Relaxed structures from a DFT study of C on N's site in InN (P63mc)

They can include metastable forms and reference structures, such as a clean host or a free molecule. Learned potentials proposed many of the starting structures, and made any amorphous part.

A periodic cell (CIn36N35, charge -1), relaxed in DD-RSH-CAM:
72
Lattice="10.6423 0 0 5.3212 9.2165 0 0 0 11.4437" pbc="T T T"
N 3.57 2.044 2.159
N 7.072 2.042 2.159
C 10.64 2.042 2.162
N 5.324 5.121 2.165
N 8.866 5.137 2.16
N 12.424 5.139 2.159
N 7.11 8.179 2.16
N 10.642 8.19 2.16
N 14.173 8.175 2.159
In 5.32 1.02 2.849
In 8.876 1.027 2.848
In 3.543 4.093 2.837
In 7.105 4.09 2.837
In 10.646 4.083 2.847
In 5.322 7.18 2.837
In 8.869 7.167 2.847
In 12.414 7.168 2.849
In 1.767 1.032 2.851
N 1.801 1.018 5.046
N 5.328 1.026 5.023
N 8.857 1.018 5.045
N 3.557 4.102 5.015
N 7.101 4.101 5.015
N 10.651 4.12 5.043
N 5.328 7.173 5.015
N 8.878 7.173 5.022
N 12.42 7.173 5.023
In 3.559 2.055 5.71
In 7.098 2.054 5.708
In 10.649 2.052 5.67
In 5.329 5.126 5.702
In 8.874 5.127 5.706
In 12.426 5.127 5.708
In 7.103 8.194 5.709
In 10.649 8.197 5.712
In 14.195 8.194 5.709
N 10.641 2.047 7.851
N 3.555 2.053 7.879
N 7.087 2.053 7.878
N 5.322 5.121 7.878
N 8.861 5.122 7.876
N 12.425 5.122 7.878
N 7.094 8.184 7.879
N 10.642 8.192 7.884
N 14.19 8.183 7.879
In 1.771 1.025 8.548
In 8.869 1.024 8.548
In 10.642 4.093 8.546
In 5.321 1.025 8.577
In 3.549 4.096 8.578
In 7.095 4.096 8.577
In 5.321 7.168 8.578
In 8.866 7.166 8.576
In 12.417 7.166 8.576
N 1.79 1.026 10.701
N 5.327 1.029 10.742
N 8.864 1.023 10.701
N 3.555 4.102 10.747
N 7.102 4.102 10.746
N 10.65 4.114 10.699
N 5.328 7.175 10.747
N 8.874 7.174 10.742
N 12.422 7.174 10.742
In 3.545 2.047 11.436
In 7.11 2.047 11.436
In 10.648 2.056 11.441
In 5.329 5.128 11.442
In 8.886 5.121 11.436
In 12.413 5.122 11.435
In 7.103 8.213 11.437
In 10.648 8.197 11.434
In 14.194 8.211 11.436

A periodic cell (CIn36N35, net moment 1 μB), relaxed in DD-RSH-CAM:
72
Lattice="10.6423 0 0 5.3212 9.2165 0 0 0 11.4437" pbc="T T T"
C 10.665 2.07 2.126
N 8.845 5.149 2.15
N 7.106 8.153 2.15
N 3.535 2.037 2.156
N 7.106 2.05 2.155
N 5.307 5.106 2.157
N 12.406 5.123 2.154
N 10.65 8.198 2.156
N 14.194 8.188 2.155
In 3.531 4.09 2.846
In 7.092 4.107 2.845
In 5.326 7.154 2.844
In 1.772 0.96 2.871
In 5.318 1.019 2.851
In 8.84 0.991 2.903
In 10.601 4.131 2.863
In 8.877 7.172 2.853
In 12.411 7.166 2.85
N 1.794 1.015 5.04
N 5.333 1.031 5.014
N 3.552 4.1 5.014
N 7.1 4.104 5.014
N 10.645 4.122 5.038
N 5.329 7.169 5.014
N 8.882 7.178 5.021
N 12.425 7.179 5.016
N 8.868 1.023 5.052
In 3.559 2.055 5.709
In 7.096 2.064 5.719
In 10.659 2.062 5.693
In 5.325 5.123 5.709
In 8.869 5.134 5.714
In 12.426 5.131 5.708
In 7.103 8.187 5.716
In 10.653 8.201 5.714
In 14.202 8.186 5.72
N 3.557 2.051 7.876
N 7.093 2.053 7.882
N 10.647 2.051 7.862
N 5.321 5.119 7.88
N 8.861 5.126 7.878
N 12.425 5.127 7.875
N 7.096 8.183 7.88
N 10.647 8.195 7.883
N 14.194 8.187 7.884
In 1.778 1.022 8.544
In 8.874 1.027 8.548
In 10.643 4.103 8.542
In 5.324 1.026 8.574
In 3.547 4.096 8.571
In 7.095 4.1 8.574
In 5.324 7.165 8.575
In 8.872 7.17 8.572
In 12.419 7.169 8.574
N 1.797 1.019 10.701
N 5.333 1.033 10.746
N 8.873 1.027 10.712
N 3.551 4.099 10.743
N 7.102 4.103 10.745
N 10.649 4.123 10.697
N 5.33 7.171 10.745
N 8.881 7.178 10.739
N 12.428 7.178 10.744
In 3.548 2.048 11.418
In 7.113 2.053 11.418
In 10.661 2.064 11.381
In 5.325 5.123 11.43
In 8.881 5.129 11.423
In 12.415 5.125 11.421
In 7.106 8.201 11.423
In 10.652 8.199 11.427
In 14.201 8.206 11.422
